Relaxed structures from a DFT study of interstitial Ni in BN (F-43m)

They can include metastable forms and reference structures, such as a clean host or a free molecule. Learned potentials proposed many of the starting structures, and made any amorphous part.

A periodic cell (B140N140Ni, charge -2), relaxed in r2SCAN with forces of up to 0.12 eV/Å left:
281
Lattice="0 -10.829 -7.2194 10.829 7.2194 0 7.2194 0 10.829" pbc="T T T"
N 0.895 -9.957 -6.29
N 2.697 -8.128 -6.311
N 9.921 -4.53 -6.307
B 3.604 -9.022 -5.415
B 1.79 -7.218 -5.422
B 5.407 -7.219 -5.414
B 7.215 -5.422 -5.407
B 9.02 -3.623 -5.402
B 10.816 -1.823 -5.398
N 2.708 -9.928 -4.512
N 0.9 -8.126 -4.51
N 4.511 -8.121 -4.51
N 2.703 -6.317 -4.511
N 6.314 -6.322 -4.508
N 4.509 -4.515 -4.507
N 8.12 -4.521 -4.507
N 6.312 -2.714 -4.505
N 9.926 -2.721 -4.502
B 1.806 -9.023 -3.612
B 3.61 -7.217 -3.609
B 7.225 -7.221 -3.601
B 1.803 -5.412 -3.613
B 5.417 -5.414 -3.6
B 9.035 -5.417 -3.605
B 3.607 -3.609 -3.608
B 7.221 -3.611 -3.604
B 10.834 -3.615 -3.611
B 5.411 -1.807 -3.607
B 9.021 -1.801 -3.617
B 10.828 0.002 -3.615
N 2.711 -8.12 -2.709
N 6.319 -8.123 -2.703
N 4.514 -6.317 -2.703
N 8.137 -6.32 -2.712
N 2.706 -4.511 -2.707
N 6.317 -4.512 -2.702
N 9.941 -4.504 -2.724
N 4.505 -2.705 -2.708
N 8.123 -2.678 -2.732
N 11.74 -2.704 -2.712
N 6.312 -0.894 -2.713
N 9.929 -0.895 -2.714
N 8.121 0.904 -2.709
N 11.734 0.905 -2.71
B 10.889 -5.416 -1.863
B 3.615 -9.023 -1.805
B 5.422 -7.218 -1.79
B 3.616 -5.41 -1.802
B 7.249 -5.4 -1.775
B 1.805 -3.61 -1.805
B 5.412 -3.598 -1.803
B 9.032 -3.569 -1.836
B 12.646 -3.608 -1.812
B 3.604 -1.802 -1.804
B 7.213 -1.783 -1.819
B 10.838 -1.793 -1.812
B 5.408 0 -1.808
B 9.026 0.006 -1.812
B 12.642 0.005 -1.807
B 7.215 1.805 -1.808
B 10.831 1.805 -1.808
N 10.192 -6.463 -1.166
N 8.082 -4.348 -0.981
N 8.127 -8.208 -0.921
N 4.51 -8.128 -0.899
N 2.716 -6.315 -0.903
N 6.308 -6.313 -0.875
N 4.509 -4.504 -0.904
N 11.755 -4.501 -0.918
N 2.705 -2.706 -0.903
N 9.943 -2.675 -0.918
N 13.545 -2.705 -0.907
N 6.287 -2.643 -0.927
N 0.895 -0.916 -0.894
N 4.499 -0.89 -0.902
N 8.122 -0.882 -0.915
N 11.746 -0.894 -0.908
N 6.311 0.907 -0.905
N 9.931 0.907 -0.906
N 8.118 2.705 -0.902
N 11.733 2.706 -0.904
N 9.923 4.503 -0.9
B 5.385 -9.062 0.015
B 3.627 -7.217 0.013
Ni 8.959 -6.564 0.017
B 5.423 -5.397 0.022
B 12.63 -5.418 -0.012
B 3.616 -3.606 -0.002
B 10.866 -3.567 -0.009
B 14.429 -3.624 0.002
B 7.194 -3.53 -0.027
B 1.804 -1.809 0.003
B 5.402 -1.783 -0.009
B 9.03 -1.774 -0.007
B 12.654 -1.793 0.001
B 3.599 0.001 0
B 7.215 0.008 -0.005
B 10.841 0.004 -0.007
B 5.404 1.809 -0.002
B 9.025 1.804 -0.002
B 12.645 1.804 -0.003
B 7.212 3.606 0.001
B 10.832 3.605 0.001
B 9.019 5.402 0.008
B 10.819 7.201 0.016
B 7.088 -7.237 0.125
B 8.754 -4.851 0.278
N 6.236 -8.213 0.932
N 4.516 -6.318 0.915
N 11.731 -6.32 0.887
N 2.716 -4.514 0.895
N 13.529 -4.524 0.901
N 6.295 -4.441 0.861
N 10.011 -4.348 0.943
N 4.512 -2.694 0.894
N 11.765 -2.676 0.898
N 15.315 -2.743 0.909
N 8.122 -2.619 0.9
N 2.707 -0.906 0.904
N 6.307 -0.881 0.9
N 9.942 -0.888 0.894
N 13.548 -0.901 0.905
N 4.506 0.907 0.902
N 8.123 0.904 0.898
N 11.743 0.9 0.895
N 6.312 2.707 0.903
N 9.931 2.701 0.901
N 8.117 4.503 0.907
N 11.735 4.504 0.902
N 7.761 -6.532 1.263
B 7.592 -5.077 1.436
B 7.192 -9.062 1.833
B 3.629 -5.419 1.807
B 10.799 -5.401 1.777
B 5.423 -3.614 1.8
B 12.629 -3.615 1.804
B 16.228 -3.63 1.816
B 9.05 -3.533 1.83
B 3.62 -1.808 1.793
B 7.218 -1.777 1.803
B 10.848 -1.785 1.808
B 14.426 -1.826 1.82
B 1.802 -0.012 1.811
B 5.411 0.008 1.804
B 9.031 -0.003 1.798
B 12.651 0.001 1.806
B 7.219 1.805 1.804
B 10.842 1.795 1.796
B 9.027 3.602 1.808
B 12.652 3.601 1.795
B 10.834 5.404 1.81
B 5.394 -7.234 1.881
B 8.907 -7.243 1.922
N 6.295 -9.963 2.73
N 9.896 -6.314 2.714
N 4.517 -4.518 2.704
N 11.724 -4.516 2.708
N 15.33 -4.531 2.717
N 8.161 -4.441 2.736
N 6.318 -2.698 2.704
N 13.523 -2.727 2.716
N 9.951 -2.646 2.737
N 15.295 -0.952 2.733
N 4.515 -0.899 2.702
N 8.122 -0.889 2.711
N 11.749 -0.898 2.707
N 6.316 0.908 2.707
N 9.937 0.884 2.689
N 13.547 0.894 2.708
N 8.124 2.7 2.703
N 11.752 2.692 2.688
N 9.935 4.501 2.704
N 13.561 4.507 2.685
N 11.742 6.307 2.704
N 8.091 -8.209 2.787
N 6.171 -6.438 2.855
B 9.003 -9.059 3.64
B 7.145 -7.234 3.632
B 10.809 -7.219 3.606
B 5.411 -5.464 3.612
B 8.999 -5.4 3.605
B 12.621 -5.418 3.609
B 7.219 -3.613 3.606
B 10.825 -3.602 3.614
B 14.428 -3.625 3.619
B 5.419 -1.809 3.603
B 9.03 -1.786 3.622
B 12.633 -1.815 3.617
B 16.223 -1.827 3.633
B 3.616 0 3.606
B 7.221 0 3.61
B 10.841 -0.008 3.606
B 14.433 -0.018 3.629
B 5.417 1.808 3.614
B 9.035 1.776 3.587
B 12.652 1.792 3.602
B 10.86 3.591 3.585
B 14.458 3.595 3.596
B 12.668 5.402 3.581
N 9.953 2.644 4.448
N 11.801 4.505 4.446
N 8.105 -6.319 4.516
N 11.721 -6.318 4.512
N 6.313 -4.518 4.516
N 9.924 -4.506 4.519
N 13.528 -4.523 4.519
N 4.516 -2.712 4.506
N 8.121 -2.695 4.521
N 11.732 -2.713 4.521
N 15.328 -2.732 4.529
N 6.314 -0.905 4.51
N 9.932 -0.897 4.52
N 13.528 -0.921 4.524
N 4.514 0.902 4.51
N 8.123 0.887 4.502
N 11.747 0.882 4.503
N 13.554 2.693 4.5
N 13.551 6.316 4.502
N 17.124 -0.948 4.56
N 15.302 0.888 4.556
B 9.095 3.581 5.331
B 7.212 -5.418 5.406
B 10.821 -5.412 5.415
B 5.416 -3.621 5.406
B 9.019 -3.607 5.414
B 12.63 -3.616 5.422
B 7.218 -1.806 5.414
B 10.829 -1.808 5.419
B 14.434 -1.817 5.424
B 5.413 -0.008 5.414
B 9.028 -0.006 5.414
B 12.638 -0.015 5.418
B 16.226 -0.014 5.424
B 7.222 1.788 5.419
B 10.85 1.776 5.399
B 14.433 1.786 5.421
B 12.66 3.591 5.388
B 14.442 5.406 5.407
N 8.119 -4.511 6.319
N 6.313 -2.711 6.318
N 9.924 -2.707 6.32
N 8.118 -0.908 6.32
N 11.732 -0.912 6.32
N 15.334 -0.91 6.325
N 6.304 0.879 6.319
N 9.939 0.876 6.31
N 13.539 0.883 6.326
N 17.14 0.899 6.319
N 11.792 2.647 6.298
N 15.338 2.702 6.318
N 13.541 4.503 6.308
N 15.336 6.307 6.315
B 7.216 -3.612 7.216
B 9.02 -1.807 7.221
B 7.211 -0.012 7.225
B 10.831 -0.01 7.22
B 14.437 -0.006 7.218
B 9.024 1.757 7.22
B 12.648 1.776 7.215
B 16.241 1.803 7.215
B 10.903 3.585 7.153
B 14.436 3.602 7.215
B 16.238 5.405 7.218
N 8.117 -2.711 8.123
N 6.306 -0.918 8.127
N 9.921 -0.908 8.124
N 8.108 0.872 8.134
N 11.735 0.887 8.125
N 9.937 2.631 8.123
N 13.535 2.701 8.121
N 17.144 2.706 8.122
N 15.335 4.505 8.123
B 7.214 -1.812 9.028
B 9.015 -0.01 9.033
B 10.819 1.788 9.025
B 12.621 3.608 9.018
B 16.239 3.605 9.024
B 14.429 5.405 9.025
N 9.917 0.885 9.94
N 11.721 2.707 9.925
N 13.528 4.506 9.927

A periodic cell (B140N140Ni, charge -1, net moment 1 μB), relaxed in r2SCAN:
281
Lattice="0 -10.829 -7.2194 10.829 7.2194 0 7.2194 0 10.829" pbc="T T T"
N 0.894 -9.918 -6.31
N 2.701 -8.113 -6.312
N 9.924 -4.51 -6.318
B 3.607 -9.007 -5.401
B 1.802 -7.214 -5.412
B 5.42 -7.226 -5.426
B 7.232 -5.425 -5.428
B 9.031 -3.612 -5.422
B 10.826 -1.8 -5.413
N 4.536 -4.585 -4.584
N 6.39 -2.731 -4.581
N 2.701 -9.916 -4.503
N 0.899 -8.117 -4.509
N 4.512 -8.11 -4.508
N 2.708 -6.316 -4.517
N 6.334 -6.336 -4.529
N 8.141 -4.527 -4.525
N 9.927 -2.707 -4.512
B 1.801 -9.018 -3.606
B 3.611 -7.21 -3.609
B 7.229 -7.227 -3.619
B 1.812 -5.407 -3.608
B 5.446 -5.442 -3.625
B 9.031 -5.423 -3.612
B 3.688 -3.714 -3.648
B 7.249 -3.64 -3.622
B 10.827 -3.608 -3.606
B 5.517 -1.883 -3.647
B 9.024 -1.808 -3.61
B 10.829 0.004 -3.607
N 4.818 -3.012 -2.9
N 2.704 -8.114 -2.706
N 6.315 -8.116 -2.714
N 4.519 -6.316 -2.711
N 8.142 -6.337 -2.712
N 6.391 -4.584 -2.709
N 2.726 -4.514 -2.706
N 9.929 -4.515 -2.706
N 8.13 -2.717 -2.709
N 11.729 -2.704 -2.704
N 6.321 -0.924 -2.705
N 9.927 -0.902 -2.706
N 8.121 0.899 -2.708
N 11.733 0.907 -2.707
B 3.604 -9.016 -1.807
B 5.415 -7.213 -1.807
B 3.62 -5.414 -1.796
B 7.249 -5.443 -1.81
B 10.829 -5.416 -1.804
B 5.473 -3.666 -1.788
B 1.821 -3.582 -1.792
B 9.026 -3.616 -1.803
B 12.632 -3.607 -1.804
B 7.224 -1.818 -1.796
B 10.827 -1.803 -1.803
B 5.389 -0.019 -1.792
B 9.023 -0.002 -1.804
B 12.634 0.007 -1.803
B 7.216 1.797 -1.806
B 10.833 1.81 -1.804
B 3.761 -1.954 -1.276
N 4.504 -8.113 -0.906
N 8.109 -8.106 -0.913
N 2.705 -6.314 -0.899
N 6.319 -6.319 -0.902
N 9.929 -6.319 -0.904
N 4.518 -4.532 -0.886
N 8.133 -4.521 -0.898
N 11.732 -4.512 -0.903
N 6.342 -2.716 -0.885
N 9.928 -2.709 -0.901
N 13.534 -2.704 -0.904
N 0.883 -0.888 -0.889
N 8.126 -0.906 -0.899
N 11.73 -0.9 -0.902
N 6.315 0.898 -0.904
N 9.927 0.903 -0.905
N 8.123 2.704 -0.909
N 11.733 2.713 -0.903
N 9.925 4.514 -0.905
N 2.635 -2.746 -0.748
N 4.553 -0.83 -0.747
B 5.402 -9.009 -0.007
B 3.606 -7.213 0.001
B 7.209 -7.21 -0.003
B 5.412 -5.419 0.005
B 9.027 -5.417 0.001
B 12.634 -5.417 -0.003
B 3.617 -3.625 0.039
B 7.23 -3.612 0.007
B 10.83 -3.611 0
B 14.438 -3.606 -0.004
B 1.765 -1.797 0.047
B 5.432 -1.813 0.039
B 9.025 -1.807 0.003
B 12.633 -1.802 -0.001
B 3.602 0.041 0.047
B 7.22 -0.006 0.004
B 10.828 0.001 0
B 5.411 1.802 -0.001
B 9.025 1.803 -0.004
B 12.635 1.807 0.007
B 7.223 3.604 -0.01
B 10.828 3.614 0.002
B 9.027 5.415 -0.007
N 6.292 -8.098 0.901
N 4.505 -6.315 0.91
N 8.118 -6.315 0.902
N 11.732 -6.322 0.897
N 2.705 -4.535 0.936
N 6.318 -4.514 0.909
N 9.931 -4.515 0.902
N 13.538 -4.513 0.896
N 8.131 -2.711 0.911
N 11.733 -2.708 0.9
N 15.338 -2.701 0.896
N 2.693 -0.888 0.934
N 6.342 -0.902 0.935
N 9.928 -0.903 0.902
N 13.534 -0.901 0.901
N 4.507 0.932 0.934
N 8.124 0.902 0.899
N 11.729 0.901 0.902
N 6.321 2.704 0.893
N 9.926 2.706 0.898
N 8.128 4.506 0.891
N 11.704 4.516 0.933
N 4.518 -2.714 0.951
B 7.188 -8.99 1.798
B 5.404 -7.208 1.805
B 9.018 -7.217 1.803
B 7.217 -5.413 1.806
B 10.831 -5.42 1.799
B 5.415 -3.612 1.824
B 9.027 -3.612 1.806
B 12.637 -3.613 1.799
B 16.243 -3.603 1.798
B 3.606 -1.803 1.824
B 7.23 -1.804 1.817
B 10.83 -1.806 1.803
B 14.439 -1.802 1.8
B 1.796 0.009 1.818
B 5.416 0.008 1.814
B 9.025 0 1.803
B 12.633 0 1.805
B 7.22 1.803 1.797
B 10.829 1.806 1.801
B 14.434 1.797 1.821
B 9.027 3.608 1.798
B 12.628 3.606 1.816
B 10.818 5.416 1.815
N 6.309 -9.916 2.703
N 8.111 -8.108 2.711
N 6.313 -6.312 2.712
N 9.925 -6.321 2.7
N 4.511 -4.517 2.721
N 8.121 -4.514 2.705
N 11.736 -4.52 2.696
N 15.345 -4.514 2.696
N 6.319 -2.708 2.715
N 9.93 -2.71 2.703
N 13.542 -2.71 2.696
N 4.506 -0.894 2.712
N 8.126 -0.9 2.709
N 11.733 -0.904 2.701
N 15.341 -0.9 2.704
N 6.315 0.91 2.707
N 9.928 0.905 2.698
N 13.536 0.895 2.714
N 8.125 2.704 2.695
N 11.729 2.706 2.709
N 9.924 4.512 2.707
N 13.529 4.512 2.718
N 11.724 6.321 2.717
B 9.016 -9.013 3.615
B 7.217 -7.211 3.613
B 10.828 -7.228 3.599
B 5.413 -5.414 3.617
B 9.024 -5.416 3.603
B 12.64 -5.427 3.593
B 7.219 -3.609 3.608
B 10.833 -3.618 3.599
B 14.449 -3.615 3.594
B 18.041 -3.602 3.611
B 5.406 -1.801 3.604
B 9.023 -1.803 3.604
B 12.641 -1.81 3.599
B 16.247 -1.803 3.601
B 3.604 0.008 3.611
B 7.214 0.006 3.601
B 10.829 0.004 3.6
B 14.44 -0.005 3.61
B 5.412 1.813 3.607
B 9.024 1.809 3.596
B 12.633 1.803 3.608
B 10.828 3.613 3.603
B 14.435 3.608 3.615
B 12.629 5.416 3.614
N 8.12 -6.311 4.515
N 11.736 -6.338 4.486
N 6.317 -4.511 4.516
N 9.928 -4.524 4.494
N 13.552 -4.528 4.487
N 4.508 -2.706 4.513
N 8.112 -2.707 4.498
N 11.744 -2.72 4.487
N 15.36 -2.711 4.49
N 6.297 -0.896 4.494
N 9.921 -0.894 4.491
N 13.547 -0.907 4.498
N 17.144 -0.898 4.513
N 4.504 0.912 4.509
N 8.111 0.916 4.493
N 11.732 0.909 4.497
N 15.341 0.901 4.516
N 9.93 2.717 4.492
N 13.535 2.705 4.515
N 11.73 4.513 4.513
N 13.533 6.321 4.514
B 7.221 -5.409 5.419
B 10.838 -5.442 5.381
B 5.412 -3.609 5.415
B 9.024 -3.609 5.398
B 12.657 -3.632 5.382
B 7.195 -1.795 5.386
B 10.832 -1.807 5.367
B 14.467 -1.815 5.384
B 5.403 0.009 5.405
B 9.007 0.018 5.387
B 12.634 -0.003 5.399
B 16.244 0.001 5.417
B 7.211 1.816 5.405
B 10.824 1.823 5.387
B 14.436 1.8 5.418
B 9.031 3.607 5.406
B 12.633 3.608 5.414
B 14.437 5.416 5.413
N 9.92 -2.716 6.244
N 11.741 -0.897 6.248
N 8.125 -4.506 6.318
N 6.311 -2.703 6.31
N 8.056 -0.879 6.254
N 15.346 -0.905 6.314
N 6.296 0.92 6.303
N 13.534 0.896 6.317
N 17.146 0.905 6.32
N 9.906 0.965 6.255
N 11.73 2.709 6.311
N 15.339 2.705 6.317
N 13.536 4.512 6.315
N 15.337 6.322 6.312
B 7.222 -3.601 7.219
B 8.925 -1.723 7.199
B 7.191 0.031 7.205
B 14.435 -0.01 7.222
B 10.75 0.093 7.199
B 8.996 1.831 7.206
B 12.626 1.797 7.218
B 16.243 1.805 7.221
B 10.827 3.606 7.216
B 14.438 3.606 7.217
B 16.242 5.419 7.213
Ni 10.832 -1.827 7.873
N 9.64 -0.616 7.971
N 8.113 -2.686 8.121
N 6.31 -0.892 8.114
N 11.712 0.906 8.121
N 8.05 0.975 8.12
N 9.917 2.711 8.117
N 13.535 2.701 8.117
N 17.147 2.71 8.12
N 15.341 4.511 8.116
B 7.217 -1.792 9.028
B 8.956 0.069 9.033
B 10.816 1.803 9.027
B 12.633 3.602 9.017
B 16.246 3.61 9.021
B 14.442 5.411 9.015
N 9.911 0.922 9.943
N 11.729 2.702 9.92
N 13.541 4.504 9.914

A periodic cell (B140N140Ni, charge +1, net moment 1 μB), relaxed in r2SCAN with forces of up to 0.10 eV/Å left:
281
Lattice="0 -10.829 -7.2194 10.829 7.2194 0 7.2194 0 10.829" pbc="T T T"
N 0.886 -9.922 -6.303
N 2.701 -8.113 -6.305
N 9.924 -4.507 -6.319
B 3.607 -9.019 -5.409
B 1.8 -7.215 -5.406
B 5.416 -7.211 -5.404
B 7.22 -5.412 -5.413
B 9.022 -3.606 -5.413
B 10.82 -1.802 -5.405
N 2.706 -9.922 -4.513
N 0.898 -8.119 -4.508
N 4.511 -8.117 -4.511
N 2.704 -6.312 -4.508
N 6.318 -6.311 -4.508
N 4.511 -4.507 -4.507
N 8.121 -4.509 -4.512
N 6.315 -2.707 -4.509
N 9.92 -2.704 -4.508
B 1.804 -9.02 -3.609
B 3.607 -7.216 -3.608
B 7.218 -7.215 -3.611
B 1.801 -5.416 -3.607
B 5.414 -5.412 -3.606
B 9.025 -5.409 -3.614
B 3.606 -3.616 -3.607
B 7.22 -3.61 -3.607
B 10.828 -3.603 -3.612
B 5.416 -1.819 -3.598
B 9.024 -1.805 -3.605
B 10.828 0 -3.606
N 2.707 -8.12 -2.708
N 6.313 -8.118 -2.713
N 4.51 -6.315 -2.707
N 8.123 -6.314 -2.709
N 2.704 -4.513 -2.705
N 6.317 -4.511 -2.706
N 9.928 -4.507 -2.712
N 4.511 -2.712 -2.702
N 8.124 -2.71 -2.704
N 11.732 -2.705 -2.709
N 6.321 -0.908 -2.694
N 9.926 -0.903 -2.705
N 8.126 0.901 -2.701
N 11.729 0.903 -2.705
B 3.61 -9.021 -1.808
B 5.411 -7.216 -1.807
B 9.018 -7.21 -1.812
B 3.608 -5.416 -1.804
B 7.218 -5.411 -1.805
B 10.834 -5.397 -1.82
B 1.8 -3.617 -1.802
B 5.417 -3.615 -1.799
B 9.027 -3.609 -1.806
B 12.639 -3.603 -1.811
B 3.615 -1.829 -1.787
B 7.229 -1.816 -1.798
B 10.831 -1.805 -1.805
B 9.031 -0.005 -1.798
B 12.634 0 -1.805
B 7.245 1.798 -1.785
B 10.829 1.802 -1.803
B 5.489 -0.073 -1.673
N 4.512 -8.121 -0.906
N 8.105 -8.114 -0.914
N 2.707 -6.317 -0.903
N 6.314 -6.314 -0.905
N 9.923 -6.3 -0.915
N 4.51 -4.513 -0.901
N 8.122 -4.512 -0.905
N 11.736 -4.509 -0.908
N 2.703 -2.714 -0.898
N 6.321 -2.716 -0.895
N 9.93 -2.711 -0.904
N 13.539 -2.705 -0.906
N 0.9 -0.902 -0.903
N 8.131 -0.909 -0.895
N 11.733 -0.903 -0.903
N 9.929 0.901 -0.899
N 8.131 2.711 -0.897
N 11.73 2.705 -0.901
N 9.927 4.515 -0.901
N 4.516 -0.958 -0.843
N 6.376 0.898 -0.84
B 5.412 -9.021 -0.003
B 3.61 -7.219 -0.003
B 7.207 -7.208 -0.001
B 5.413 -5.414 -0.002
B 9.017 -5.404 -0.001
B 12.646 -5.399 -0.008
B 3.609 -3.617 0.005
B 7.222 -3.615 0.001
B 10.831 -3.609 -0.004
B 14.443 -3.604 -0.005
B 1.803 -1.806 0.003
B 5.419 -1.837 0.032
B 9.03 -1.812 0.001
B 12.635 -1.805 -0.004
B 3.604 -0.022 0.036
B 7.252 -0.007 0.033
B 10.831 -0.004 -0.001
B 5.439 1.811 0.038
B 9.033 1.804 0.006
B 12.634 1.802 -0.001
B 7.224 3.613 0.004
B 10.831 3.611 0
B 9.023 5.418 0
N 6.315 -8.12 0.9
N 4.513 -6.317 0.899
N 8.114 -6.309 0.902
N 11.738 -6.304 0.904
N 2.707 -4.515 0.901
N 6.317 -4.514 0.901
N 9.928 -4.514 0.899
N 13.542 -4.507 0.899
N 4.513 -2.725 0.918
N 8.124 -2.713 0.9
N 11.735 -2.711 0.898
N 15.342 -2.705 0.9
N 2.702 -0.909 0.916
N 6.325 -0.913 0.914
N 9.931 -0.908 0.902
N 13.537 -0.903 0.899
N 4.514 0.902 0.91
N 8.14 0.902 0.92
N 11.732 0.9 0.901
N 6.327 2.715 0.919
N 9.93 2.71 0.903
N 8.123 4.516 0.902
N 11.731 4.515 0.9
B 7.207 -9.018 1.814
B 5.413 -7.218 1.803
B 9.005 -7.2 1.824
B 3.614 -5.416 1.799
B 7.216 -5.412 1.802
B 10.826 -5.407 1.811
B 5.418 -3.619 1.807
B 9.023 -3.615 1.8
B 12.636 -3.608 1.802
B 16.242 -3.606 1.804
B 3.611 -1.81 1.809
B 7.222 -1.814 1.806
B 10.831 -1.813 1.797
B 14.44 -1.803 1.801
B 1.799 0.006 1.809
B 5.415 -0.005 1.806
B 9.031 -0.006 1.806
B 12.636 -0.003 1.797
B 7.224 1.806 1.81
B 10.832 1.805 1.798
B 9.025 3.614 1.8
B 12.638 3.613 1.797
B 10.828 5.423 1.798
N 6.312 -9.924 2.709
N 8.111 -8.118 2.717
N 6.318 -6.317 2.703
N 9.924 -6.308 2.717
N 4.518 -4.517 2.702
N 8.12 -4.514 2.705
N 11.733 -4.514 2.704
N 15.342 -4.508 2.707
N 6.318 -2.713 2.706
N 9.926 -2.718 2.697
N 13.538 -2.707 2.705
N 4.512 -0.903 2.705
N 8.121 -0.91 2.701
N 11.733 -0.91 2.699
N 15.34 -0.902 2.705
N 6.311 0.902 2.699
N 9.929 0.899 2.704
N 13.54 0.901 2.699
N 8.121 2.712 2.703
N 11.734 2.712 2.698
N 9.927 4.52 2.698
N 13.539 4.515 2.701
N 11.73 6.328 2.7
B 8.997 -9.019 3.641
B 7.212 -7.217 3.615
B 10.828 -7.19 3.644
B 5.423 -5.416 3.6
B 9.019 -5.412 3.613
B 12.635 -5.409 3.614
B 7.218 -3.615 3.604
B 10.826 -3.62 3.6
B 14.439 -3.607 3.61
B 18.043 -3.605 3.613
B 5.415 -1.806 3.602
B 9.017 -1.824 3.59
B 12.634 -1.81 3.602
B 16.24 -1.802 3.612
B 3.612 0.006 3.605
B 7.203 -0.006 3.588
B 10.825 -0.017 3.585
B 14.442 -0.001 3.602
B 5.411 1.808 3.605
B 9.009 1.802 3.586
B 12.649 1.812 3.583
B 10.834 3.629 3.583
B 14.452 3.615 3.591
B 12.639 5.435 3.59
N 8.117 -6.316 4.515
N 11.732 -6.299 4.53
N 6.318 -4.514 4.508
N 9.923 -4.513 4.512
N 13.538 -4.51 4.513
N 4.517 -2.704 4.503
N 8.116 -2.716 4.505
N 11.729 -2.723 4.497
N 15.338 -2.704 4.514
N 6.311 -0.905 4.503
N 9.916 -0.925 4.484
N 13.533 -0.901 4.511
N 17.14 -0.901 4.516
N 4.513 0.907 4.507
N 8.095 0.895 4.478
N 11.736 0.899 4.483
N 15.353 0.902 4.498
N 9.918 2.719 4.482
N 13.556 2.717 4.485
N 11.739 4.541 4.479
N 13.542 6.327 4.503
B 8.959 -0.044 5.343
B 10.821 1.811 5.272
B 12.677 3.675 5.345
B 7.216 -5.417 5.414
B 10.827 -5.407 5.424
B 5.421 -3.607 5.404
B 9.014 -3.621 5.408
B 12.634 -3.613 5.414
B 10.817 -1.85 5.374
B 7.204 -1.818 5.402
B 14.437 -1.804 5.418
B 5.414 0.003 5.406
B 12.633 -0.001 5.401
B 16.245 -0.001 5.416
B 7.204 1.804 5.398
B 14.48 1.813 5.376
B 14.454 5.433 5.402
N 9.802 0.849 6.212
N 11.787 2.831 6.219
N 8.115 -4.516 6.317
N 6.313 -2.711 6.312
N 9.915 -2.721 6.309
N 11.721 -0.951 6.283
N 8.098 -0.922 6.302
N 15.339 -0.902 6.321
N 6.316 0.904 6.31
N 13.58 0.91 6.286
N 17.143 0.902 6.319
N 15.352 2.714 6.308
N 13.559 4.537 6.302
N 15.349 6.326 6.311
B 10.67 -0.238 7.061
B 12.868 1.961 7.067
B 7.209 -3.62 7.217
B 8.985 -1.845 7.21
B 7.207 -0.006 7.212
B 14.451 -0.003 7.232
B 8.939 1.816 7.219
B 16.248 1.803 7.22
B 14.479 3.647 7.211
B 10.822 3.695 7.219
B 16.25 5.423 7.214
Ni 11.14 1.486 7.251
N 8.107 -2.721 8.121
N 6.318 -0.9 8.12
N 9.898 -0.944 8.12
N 8.109 0.902 8.124
N 13.579 2.735 8.123
N 17.142 2.704 8.123
N 9.884 2.753 8.141
N 15.355 4.527 8.121
N 11.796 0.851 8.6
B 7.215 -1.806 9.025
B 9.013 0.002 9.032
B 12.636 3.622 9.035
B 16.25 3.613 9.027
B 14.443 5.423 9.024
B 10.845 1.793 9.239
N 13.54 4.517 9.927
N 9.886 0.894 9.991
N 11.742 2.751 9.994
